Relaxed structures: Mn3N2

The outermost plane of Mn on both faces of a (101) film of Mn3N2 was replaced by Fe, Co or Cd. The film has 20 atoms in its cell. They relaxed, at the in-plane lattice that an earlier step gave it.

A (101) film of Mn3N2, about 11 Å thick, spin-polarized, not the ground state, relaxed in PBEsol (doubtful):
20
Lattice="2.7934 0 0 -1.3967 6.089 0 0 0 22.9036" pbc="T T F"
Mn 1.397 1.961 6.833
N 1.397 3.736 7.042
N 0 1.05 7.605
Mn 1.397 5.354 7.743
Mn 0 3.323 8.358
Mn 1.397 1.089 9.164
N 1.397 3.012 9.706
Mn 1.397 4.856 10.054
N 0 0.592 10.469
Mn 0 2.506 11.014
Mn 1.397 0.379 11.889
N 1.397 2.292 12.435
Mn 1.397 4.118 12.849
N 1.397 5.961 13.197
Mn 0 1.796 13.74
Mn 0 5.651 14.546
Mn 1.397 3.62 15.161
N 1.397 1.835 15.299
N 1.397 5.238 15.861
Mn 0 0.924 16.07

A (101) film of Mn3N2, about 11 Å thick, spin-polarized, not the ground state, relaxed in r2SCAN (doubtful):
20
Lattice="2.7934 0 0 -1.3967 6.089 0 0 0 22.9036" pbc="T T F"
Mn 1.397 1.651 6.245
N 1.397 3.575 6.824
Mn 1.397 5.436 7.104
N 0 1.224 7.732
Mn 0 3.235 8.086
Mn 1.397 0.937 9.087
N 1.397 2.925 9.597
Mn 1.397 4.783 10.074
N 0 0.572 10.522
Mn 0 2.551 10.96
Mn 1.397 0.334 11.944
N 1.397 2.313 12.382
Mn 1.397 4.191 12.83
N 1.397 6.049 13.307
Mn 0 1.948 13.816
Mn 0 5.739 14.818
N 1.397 1.661 15.172
Mn 1.397 3.538 15.799
N 1.397 5.399 16.08
Mn 0 1.234 16.659

A (101) film of Mn3N2, about 11 Å thick, with Fe for the outermost Mn, spin-polarized, relaxed in PBEsol (doubtful):
20
Lattice="2.7934 0 0 -1.3967 6.089 0 0 0 22.2371" pbc="T T F"
Fe 1.397 1.995 6.549
N 1.397 3.756 6.74
N 0 1.059 7.03
Mn 1.397 5.424 7.402
Mn 0 3.457 8.013
Mn 1.397 1.063 8.836
N 1.397 3 9.374
Mn 1.397 4.86 9.749
N 0 0.613 10.134
Mn 0 2.53 10.689
Mn 1.397 0.355 11.548
N 1.397 2.272 12.103
Mn 1.397 4.114 12.488
N 1.397 5.974 12.863
Mn 0 1.822 13.402
Mn 0 5.517 14.224
Mn 1.397 3.55 14.835
N 1.397 1.826 15.207
N 1.397 5.218 15.498
Fe 0 0.89 15.688

A (101) film of Mn3N2, about 11 Å thick, with Co for the outermost Mn, spin-polarized, relaxed in PBEsol (doubtful):
20
Lattice="2.7934 0 0 -1.3967 6.089 0 0 0 22.2371" pbc="T T F"
Co 1.397 1.984 6.54
N 1.397 3.78 6.703
N 0 1.1 7.202
Mn 1.397 5.429 7.397
Mn 0 3.465 7.967
Mn 1.397 1.047 8.832
N 1.397 2.995 9.347
Mn 1.397 4.85 9.732
N 0 0.602 10.159
Mn 0 2.528 10.679
Mn 1.397 0.357 11.558
N 1.397 2.282 12.079
Mn 1.397 4.124 12.505
N 1.397 5.979 12.89
Mn 0 1.837 13.405
Mn 0 5.509 14.27
Mn 1.397 3.545 14.84
N 1.397 1.785 15.035
N 1.397 5.194 15.534
Co 0 0.901 15.698

A (101) film of Mn3N2, about 11 Å thick, with Cd for the outermost Mn, spin-polarized, relaxed in PBEsol:
20
Lattice="2.7934 0 0 -1.3967 6.089 0 0 0 22.2371" pbc="T T F"
Cd 1.397 0.308 4.994
N 1.397 3.781 6.763
Mn 1.397 5.51 7.236
N 0 1.257 7.577
Mn 0 3.104 7.731
Mn 1.397 1.163 8.866
N 1.397 2.995 9.365
Mn 1.397 4.807 9.765
N 0 0.519 10.216
Mn 0 2.409 10.619
Mn 1.397 0.476 11.618
N 1.397 2.366 12.021
Mn 1.397 4.166 12.472
N 1.397 5.979 12.872
Mn 0 1.722 13.371
Mn 0 5.87 14.506
N 1.397 1.628 14.66
Mn 1.397 3.464 15.001
N 1.397 5.192 15.474
Cd 0 2.577 17.243
